Relaxed structures: GdYAs2

In GdYAs2, every As atom was replaced by P or Sb. Each began in the structure of GdYAs2, and the atoms and the lattice relaxed within its symmetry.

GdYAs2 (R-3m), spin-polarized, relaxed in PBEsol (VASP):
{"group": "R-3m", "cell": {"a": 4.086, "c": 20.017}, "sites": [["As", "6c", 0, 0, 0.2495], ["Gd", "3a", 0, 0, 0], ["Y", "3b", 0, 0, 0.5]]}

GdYP2 (R-3m), spin-polarized, relaxed in PBEsol (VASP):
{"group": "R-3m", "cell": {"a": 3.98, "c": 19.499}, "sites": [["Gd", "3a", 0, 0, 0], ["P", "6c", 0, 0, 0.2495], ["Y", "3b", 0, 0, 0.5]]}

GdYSb2 (R-3m), spin-polarized, relaxed in PBEsol (VASP):
{"group": "R-3m", "cell": {"a": 4.346, "c": 21.293}, "sites": [["Gd", "3a", 0, 0, 0], ["Sb", "6c", 0, 0, 0.2494], ["Y", "3b", 0, 0, 0.5]]}

GdYSb2 (R-3m), held on the lattice of GdYAs2, spin-polarized, relaxed in PBEsol (VASP):
{"group": "R-3m", "cell": {"a": 4.086, "c": 20.018}, "sites": [["Gd", "3a", 0, 0, 0], ["Sb", "6c", 0, 0, 0.2495], ["Y", "3b", 0, 0, 0.5]]}
